Relaxed structures: Cd2Zn3Se5

Biaxial strain was applied to Cd2Zn3Se5 in the (001) plane. Positive strain is tensile. Indices refer to the conventional cell of the ordered crystal (I-4m2). The atoms and the rest of the lattice relaxed, so that the only stress is the imposed one.

Cd2Zn3Se5 (I-4m2), relaxed in HSE06:
{"group": "I-4m2", "cell": {"a": 4.139, "c": 29.628}, "sites": [["Cd", "4e", 0, 0, 0.1949], ["Se", "2c", 0, 0.5, 0.25], ["Se", "4f", 0, 0.5, 0.0466], ["Se", "4f", 0, 0.5, 0.6396], ["Zn", "2a", 0, 0, 0], ["Zn", "4e", 0, 0, 0.4068]]}

Cd2Zn3Se5 (I-4m2), relaxed in PBEsol:
{"group": "I-4m2", "cell": {"a": 4.09, "c": 29.325}, "sites": [["Cd", "4e", 0, 0, 0.1947], ["Se", "2c", 0, 0.5, 0.25], ["Se", "4f", 0, 0.5, 0.0465], ["Se", "4f", 0, 0.5, 0.6391], ["Zn", "2a", 0, 0, 0], ["Zn", "4e", 0, 0, 0.4071]]}

Cd2Zn3Se5 (I-4m2), relaxed in r2SCAN+D3(BJ):
{"group": "I-4m2", "cell": {"a": 4.092, "c": 29.418}, "sites": [["Cd", "4e", 0, 0, 0.1945], ["Se", "2c", 0, 0.5, 0.25], ["Se", "4f", 0, 0.5, 0.0463], ["Se", "4f", 0, 0.5, 0.6387], ["Zn", "2a", 0, 0, 0], ["Zn", "4e", 0, 0, 0.4074]]}

Cd2Zn3Se5 (I-4m2), +1.2% biaxial strain in the (001) plane, relaxed in HSE06:
{"group": "I-4m2", "cell": {"a": 4.188, "c": 29.188}, "sites": [["Cd", "4e", 0, 0, 0.3052], ["Se", "2d", 0, 0.5, 0.75], ["Se", "4f", 0, 0.5, 0.1395], ["Se", "4f", 0, 0.5, 0.5466], ["Zn", "2b", 0, 0, 0.5], ["Zn", "4e", 0, 0, 0.0932]]}

Cd2Zn3Se5 (I-4m2), +1.2% biaxial strain in the (001) plane, relaxed in PBEsol:
{"group": "I-4m2", "cell": {"a": 4.139, "c": 28.874}, "sites": [["Cd", "4e", 0, 0, 0.3054], ["Se", "2d", 0, 0.5, 0.75], ["Se", "4f", 0, 0.5, 0.139], ["Se", "4f", 0, 0.5, 0.5464], ["Zn", "2b", 0, 0, 0.5], ["Zn", "4e", 0, 0, 0.0929]]}

Cd2Zn3Se5 (I-4m2), +1.2% biaxial strain in the (001) plane, relaxed in r2SCAN:
{"group": "I-4m2", "cell": {"a": 4.166, "c": 29.111}, "sites": [["Cd", "4e", 0, 0, 0.3056], ["Se", "2d", 0, 0.5, 0.75], ["Se", "4f", 0, 0.5, 0.1387], ["Se", "4f", 0, 0.5, 0.5463], ["Zn", "2b", 0, 0, 0.5], ["Zn", "4e", 0, 0, 0.0926]]}

Cd2Zn3Se5 (I-4m2), +1.2% biaxial strain in the (001) plane, relaxed in r2SCAN+D3(BJ):
{"group": "I-4m2", "cell": {"a": 4.141, "c": 28.96}, "sites": [["Cd", "4e", 0, 0, 0.1944], ["Se", "2c", 0, 0.5, 0.25], ["Se", "4f", 0, 0.5, 0.0463], ["Se", "4f", 0, 0.5, 0.6386], ["Zn", "2a", 0, 0, 0], ["Zn", "4e", 0, 0, 0.4074]]}

Cd2Zn3Se5 (I-4m2), +2.4% biaxial strain in the (001) plane, relaxed in HSE06:
{"group": "I-4m2", "cell": {"a": 4.238, "c": 28.74}, "sites": [["Cd", "4e", 0, 0, 0.3052], ["Se", "2d", 0, 0.5, 0.75], ["Se", "4f", 0, 0.5, 0.1394], ["Se", "4f", 0, 0.5, 0.5465], ["Zn", "2b", 0, 0, 0.5], ["Zn", "4e", 0, 0, 0.0931]]}

Cd2Zn3Se5 (I-4m2), +2.4% biaxial strain in the (001) plane, relaxed in PBEsol:
{"group": "I-4m2", "cell": {"a": 4.189, "c": 28.412}, "sites": [["Cd", "4e", 0, 0, 0.1946], ["Se", "2c", 0, 0.5, 0.25], ["Se", "4f", 0, 0.5, 0.0464], ["Se", "4f", 0, 0.5, 0.6388], ["Zn", "2a", 0, 0, 0], ["Zn", "4e", 0, 0, 0.4072]]}

Cd2Zn3Se5 (I-4m2), +2.4% biaxial strain in the (001) plane, relaxed in r2SCAN:
{"group": "I-4m2", "cell": {"a": 4.215, "c": 28.651}, "sites": [["Cd", "4e", 0, 0, 0.1944], ["Se", "2c", 0, 0.5, 0.25], ["Se", "4f", 0, 0.5, 0.0463], ["Se", "4f", 0, 0.5, 0.6385], ["Zn", "2a", 0, 0, 0], ["Zn", "4e", 0, 0, 0.4075]]}

Cd2Zn3Se5 (I-4m2), +2.4% biaxial strain in the (001) plane, relaxed in r2SCAN+D3(BJ):
{"group": "I-4m2", "cell": {"a": 4.191, "c": 28.491}, "sites": [["Cd", "4e", 0, 0, 0.1943], ["Se", "2c", 0, 0.5, 0.25], ["Se", "4f", 0, 0.5, 0.0462], ["Se", "4f", 0, 0.5, 0.6384], ["Zn", "2a", 0, 0, 0], ["Zn", "4e", 0, 0, 0.4075]]}

Cd2Zn3Se5 (I-4m2), +3.6% biaxial strain in the (001) plane, relaxed in HSE06:
{"group": "I-4m2", "cell": {"a": 4.288, "c": 28.28}, "sites": [["Cd", "4e", 0, 0, 0.1947], ["Se", "2c", 0, 0.5, 0.25], ["Se", "4f", 0, 0.5, 0.0465], ["Se", "4f", 0, 0.5, 0.6393], ["Zn", "2a", 0, 0, 0], ["Zn", "4e", 0, 0, 0.407]]}

Cd2Zn3Se5 (I-4m2), +3.6% biaxial strain in the (001) plane, relaxed in PBEsol:
{"group": "I-4m2", "cell": {"a": 4.238, "c": 27.94}, "sites": [["Cd", "4e", 0, 0, 0.1945], ["Se", "2c", 0, 0.5, 0.25], ["Se", "4f", 0, 0.5, 0.0463], ["Se", "4f", 0, 0.5, 0.6387], ["Zn", "2a", 0, 0, 0], ["Zn", "4e", 0, 0, 0.4073]]}

Cd2Zn3Se5 (I-4m2), +3.6% biaxial strain in the (001) plane, relaxed in r2SCAN:
{"group": "I-4m2", "cell": {"a": 4.264, "c": 28.179}, "sites": [["Cd", "4e", 0, 0, 0.1943], ["Se", "2c", 0, 0.5, 0.25], ["Se", "4f", 0, 0.5, 0.0462], ["Se", "4f", 0, 0.5, 0.6384], ["Zn", "2a", 0, 0, 0], ["Zn", "4e", 0, 0, 0.4076]]}

Cd2Zn3Se5 (I-4m2), +3.6% biaxial strain in the (001) plane, relaxed in r2SCAN+D3(BJ):
{"group": "I-4m2", "cell": {"a": 4.24, "c": 28.008}, "sites": [["Cd", "4e", 0, 0, 0.1942], ["Se", "2c", 0, 0.5, 0.25], ["Se", "4f", 0, 0.5, 0.0462], ["Se", "4f", 0, 0.5, 0.6383], ["Zn", "2a", 0, 0, 0], ["Zn", "4e", 0, 0, 0.4076]]}

Cd2Zn3Se5 (I-4m2), +3.6% biaxial strain in the (001) plane, other dimensions held, relaxed in HSE06:
{"group": "I-4m2", "cell": {"a": 4.288, "c": 29.628}, "sites": [["Cd", "4e", 0, 0, 0.195], ["Se", "2c", 0, 0.5, 0.25], ["Se", "4f", 0, 0.5, 0.0467], ["Se", "4f", 0, 0.5, 0.6398], ["Zn", "2a", 0, 0, 0], ["Zn", "4e", 0, 0, 0.4067]]}

Cd2Zn3Se5 (I-4m2), +3.6% biaxial strain in the (001) plane, other dimensions held, relaxed in PBEsol:
{"group": "I-4m2", "cell": {"a": 4.238, "c": 29.324}, "sites": [["Cd", "4e", 0, 0, 0.3052], ["Se", "2d", 0, 0.5, 0.75], ["Se", "4f", 0, 0.5, 0.1393], ["Se", "4f", 0, 0.5, 0.5465], ["Zn", "2b", 0, 0, 0.5], ["Zn", "4e", 0, 0, 0.0931]]}

Cd2Zn3Se5 (I-4m2), +3.6% biaxial strain in the (001) plane, other dimensions held, relaxed in r2SCAN:
{"group": "I-4m2", "cell": {"a": 4.264, "c": 29.56}, "sites": [["Cd", "4e", 0, 0, 0.1946], ["Se", "2c", 0, 0.5, 0.25], ["Se", "4f", 0, 0.5, 0.0464], ["Se", "4f", 0, 0.5, 0.6389], ["Zn", "2a", 0, 0, 0], ["Zn", "4e", 0, 0, 0.4072]]}

Cd2Zn3Se5 (I-4m2), +3.6% biaxial strain in the (001) plane, other dimensions held, relaxed in r2SCAN+D3(BJ):
{"group": "I-4m2", "cell": {"a": 4.24, "c": 29.419}, "sites": [["Cd", "4e", 0, 0, 0.3055], ["Se", "2d", 0, 0.5, 0.75], ["Se", "4f", 0, 0.5, 0.1388], ["Se", "4f", 0, 0.5, 0.5463], ["Zn", "2b", 0, 0, 0.5], ["Zn", "4e", 0, 0, 0.0927]]}
